Relaxed structures: MnVAs2

In MnVAs2, every Mn atom was replaced by Cr or Fe. Each began in the structure of MnVAs2, and the atoms and the lattice relaxed within its symmetry.

CrVAs2 (P-3m1), spin-polarized, unstable to distortion according to a learned potential, relaxed in PBEsol (GPAW):
{"group": "P-3m1", "cell": {"a": 3.495, "c": 5.827}, "sites": [["As", "2d", "1/3", "2/3", 0.2443], ["Cr", "1a", 0, 0, 0], ["V", "1b", 0, 0, 0.5]]}
